Relaxed structures: InGa4AsSb4

Films of InGa4AsSb4 with (11-20) faces were cut to different thicknesses. Each has the bulk's composition, and bare surfaces. Indices refer to the conventional cell of the ordered crystal (R3m). The in-plane lattice was held at the bulk's, and all atoms relaxed.

The (11-20) surface of InGa4AsSb4 (R3m), 4.3 Å film, relaxed in r2SCAN:
20
Lattice="17.9249 0.0002 0 -1.0475 7.4316 0 0 0 15.1588" pbc="T T F"
Sb 12.3 5.57 6.005
Sb 16.801 1.356 6.182
Sb 2.009 4.343 6.216
Sb 5.181 7.315 6.217
As 9.305 2.708 6.54
In 14.312 0.488 7.232
Ga 10.058 4.926 7.246
Ga -0.302 3.621 7.285
Ga 2.867 6.604 7.283
Ga 7.111 2.087 7.365
Ga 6.588 5.802 7.794
Ga 10.582 1.21 7.913
Ga 3.391 2.888 7.876
In 13.789 4.204 7.927
Ga -0.825 7.337 7.874
As 8.781 6.424 8.619
Sb 2.533 0.627 8.943
Sb 5.705 3.599 8.942
Sb 16.277 5.072 8.976
Sb 12.824 1.854 9.153

The (11-20) surface of InGa4AsSb4 (R3m), 4.3 Å film, relaxed in PBEsol:
20
Lattice="17.8593 0.001 0 -1.0434 7.4022 0 0 0 15.1588" pbc="T T F"
Sb 12.255 5.561 6.005
Sb 16.728 1.361 6.177
Sb 1.995 4.326 6.212
Sb 5.162 7.279 6.21
As 9.273 2.7 6.511
In 14.265 0.486 7.25
Ga -0.3 3.603 7.304
Ga 10.025 4.908 7.255
Ga 2.861 6.571 7.294
Ga 7.09 2.071 7.367
Ga 6.568 5.772 7.792
Ga 10.547 1.207 7.904
Ga 3.382 2.87 7.865
In 13.743 4.187 7.909
Ga -0.821 7.304 7.854
As 8.751 6.401 8.648
Sb 2.516 0.625 8.947
Sb 5.683 3.578 8.949
Sb 16.206 5.062 8.982
Sb 12.777 1.86 9.154

The (11-20) surface of InGa4AsSb4 (R3m), 6.5 Å film, relaxed in r2SCAN:
30
Lattice="17.9249 0.0002 0 -1.0475 7.4316 0 0 0 17.317" pbc="T T F"
Sb 12.371 5.41 6.037
Sb 17.045 1.12 6.219
Sb 2.204 4.113 6.244
Sb 5.446 7.049 6.248
As 9.428 2.627 6.485
In 14.322 0.537 6.737
Ga -0.298 3.594 6.921
Ga 2.936 6.559 6.923
Ga 7.121 2.072 6.966
Ga 9.962 4.976 7.028
Ga 17.825 0.267 8.658
Sb 2.587 0.572 8.658
Ga 10.172 1.607 8.658
Sb 12.827 1.934 8.658
Ga 3.033 3.227 8.658
Sb 5.704 3.532 8.658
In 13.358 4.704 8.658
Sb 16.232 5.051 8.658
Ga 6.3 6.152 8.658
As 8.787 6.459 8.658
Ga 9.962 4.976 10.289
Ga 7.121 2.072 10.351
Ga -0.298 3.594 10.396
Ga 2.936 6.559 10.394
In 14.322 0.537 10.58
As 9.428 2.627 10.832
Sb 17.045 1.12 11.098
Sb 2.204 4.113 11.073
Sb 5.446 7.049 11.069
Sb 12.371 5.41 11.28

The (11-20) surface of InGa4AsSb4 (R3m), 6.5 Å film, relaxed in PBEsol:
30
Lattice="17.8593 0.001 0 -1.0434 7.4022 0 0 0 17.317" pbc="T T F"
Sb 12.335 5.378 6.044
Sb 16.986 1.11 6.222
Sb 2.195 4.087 6.245
Sb 5.434 7.008 6.249
As 9.406 2.615 6.474
In 14.278 0.521 6.774
Ga 2.934 6.523 6.95
Ga 7.1 2.055 6.989
Ga -0.298 3.575 6.95
Ga 9.935 4.957 7.053
Ga 17.746 0.294 8.658
Sb 2.574 0.578 8.658
Ga 10.11 1.621 8.658
Sb 12.771 1.937 8.658
Ga 3.001 3.236 8.658
Sb 5.674 3.523 8.658
In 13.295 4.709 8.658
Sb 16.163 5.048 8.658
Ga 6.264 6.145 8.658
As 8.753 6.449 8.658
Ga 7.1 2.055 10.328
Ga 9.935 4.957 10.263
Ga -0.298 3.575 10.367
Ga 2.934 6.523 10.367
In 14.278 0.521 10.543
As 9.406 2.615 10.843
Sb 16.986 1.11 11.095
Sb 2.195 4.087 11.072
Sb 5.434 7.008 11.068
Sb 12.335 5.378 11.273

The (11-20) surface of InGa4AsSb4 (R3m), 8.6 Å film, relaxed in r2SCAN:
40
Lattice="17.9249 0.0002 0 -1.0475 7.4316 0 0 0 19.4752" pbc="T T F"
Sb 12.306 5.44 5.894
Sb 17.023 1.111 6.171
Sb 2.259 4.094 6.209
Sb 5.424 7.073 6.218
As 9.45 2.618 6.59
In 14.334 0.467 6.822
Ga -0.201 3.526 6.988
Ga 2.961 6.512 7.015
Ga 7.159 2.029 7.097
Ga 10.017 4.96 7.148
In 13.518 4.579 8.325
Ga 17.872 0.162 8.52
Ga 6.351 6.088 8.53
Ga 3.133 3.134 8.551
Sb 2.598 0.522 8.711
Ga 10.254 1.53 8.67
Sb 5.772 3.494 8.749
Sb 16.327 4.969 8.688
As 8.81 6.413 8.732
Sb 12.894 1.88 8.75
As 9.333 2.698 10.743
Sb 12.37 5.596 10.725
Sb 5.248 7.21 10.727
Sb 16.851 1.253 10.787
Sb 2.074 4.238 10.764
Ga 9.73 5.246 10.805
Ga 6.875 2.373 10.945
Ga 2.61 6.85 10.924
Ga 17.348 3.878 10.955
In 14.042 0.863 11.15
Ga 10.54 1.245 12.327
Ga 6.635 5.744 12.379
Ga 3.485 2.796 12.46
Ga -0.725 7.241 12.487
In 13.81 4.182 12.653
As 8.926 6.334 12.885
Sb 2.783 0.378 13.266
Sb 5.948 3.357 13.257
Sb 16.499 4.827 13.304
Sb 12.83 1.724 13.581

The (11-20) surface of InGa4AsSb4 (R3m), 8.6 Å film, relaxed in PBEsol:
40
Lattice="17.8593 0.001 0 -1.0434 7.4022 0 0 0 19.4752" pbc="T T F"
Sb 12.263 5.421 5.895
Sb 16.951 1.105 6.178
Sb 2.253 4.073 6.213
Sb 5.401 7.042 6.219
As 9.432 2.607 6.591
In 14.284 0.452 6.868
Ga -0.196 3.503 7.017
Ga 2.952 6.478 7.045
Ga 7.142 2.012 7.124
Ga 9.994 4.943 7.175
In 13.472 4.563 8.311
Ga 17.796 0.17 8.519
Ga 6.322 6.07 8.525
Ga 3.118 3.125 8.551
Sb 2.58 0.523 8.725
Ga 10.212 1.528 8.679
Sb 16.263 4.956 8.7
As 8.775 6.398 8.741
Sb 12.847 1.878 8.779
Sb 5.748 3.483 8.763
As 9.297 2.697 10.734
Sb 2.058 4.224 10.75
Sb 12.325 5.579 10.696
Sb 5.226 7.185 10.712
Sb 16.785 1.254 10.776
Ga 9.691 5.23 10.796
Ga 6.844 2.369 10.95
Ga 2.596 6.827 10.925
Ga 17.275 3.871 10.956
In 13.994 0.862 11.165
Ga 10.516 1.242 12.3
Ga 3.474 2.777 12.431
Ga 6.62 5.713 12.351
Ga -0.718 7.204 12.458
In 13.763 4.153 12.607
As 8.91 6.309 12.885
Sb 2.774 0.371 13.262
Sb 5.923 3.341 13.256
Sb 16.43 4.806 13.298
Sb 12.784 1.72 13.58
